Orthorhombic Cu2ZnGaTe4 from first principles

Cu2ZnGaTe4 was built from Cu2ZnGaTe4 (I-42m) by rearranging the Cu and Ga atoms into a pattern of space group Aem2.

We optimised the atoms and lattice with plane-wave r2SCAN in our DFT code, keeping the symmetry. We then ran the hybrid HSE06 (our DFT code) on the result. For comparison we relaxed it with PBEsol (our DFT code).

Computing times, on virtual CPUs of a shared AMD EPYC server
Method | k-points | One run
r2SCAN (our DFT code) | 5×5×4 | 4 min on 2 CPUs
r2SCAN (VASP) | 5×5×4 | not given
PBEsol (our DFT code) | 5×5×4 | 2.5 min on 1 CPU
r2SCAN+SOC (our DFT code) | 5×5×4 | 2.2 min on 8 CPUs
HSE06 (our DFT code) | 5×5×4 | 3.2 min on 12 CPUs
One run is the wall time to compute the 16-atom cell from scratch, at fixed geometry with those k-points, plus any analysis of its bands, orbitals and charges, which differs between methods.

HSE06 tends to make a metal's bands too wide and its moments too large, so a GGA is often nearer to measurement. The density of states is a broadened average over interpolated bands, and can be 20% or more from the value at the Fermi level itself.

The crystal is orthorhombic (Aem2). Its primitive cell in extended XYZ format, in Å:
16
Lattice="-2.9787 2.9787 -6.0239 2.9787 -2.9787 -6.0239 -6.0179 -6.0179 0" pbc="T T T"
Cu -3.024 -6.003 -8.968
Cu -6.003 -3.024 -8.968
Cu -6.005 -6.005 -6.029
Cu -3.022 -3.022 -0.005
Ga -0.015 -2.994 -3.111
Ga -2.994 -0.015 -3.111
Zn -5.955 -5.955 -0.004
Zn -3.072 -3.072 -6.028
Te -7.41 -4.505 -4.517
Te -1.543 -4.595 -4.517
Te -4.565 -4.565 -7.537
Te -1.527 -1.527 -1.461
Te -4.505 -7.41 -4.517
Te -4.595 -1.543 -4.517
Te -4.461 -4.461 -1.513
Te -1.482 -1.482 -7.485

Property | r2SCAN | HSE06 | PBEsol
Formation energy (eV/atom) | −0.317 | n/a | −0.205
Volume per atom (Å³) | 27.00 | n/a | 26.34
Bulk modulus (GPa) | n/a | n/a | 57
Density of states within 0.4 eV of E_F (states/eV per atom) | 0.38 | 0.31 | 0.36

It has no band gap in r2SCAN, and the states at the Fermi level are mainly Te p and Cu d. It has none in HSE06 either.

At 0 K, PBEsol finds no imaginary vibration at the zone centre. In r2SCAN another ordering, of space group C2, lies 11 meV/atom lower.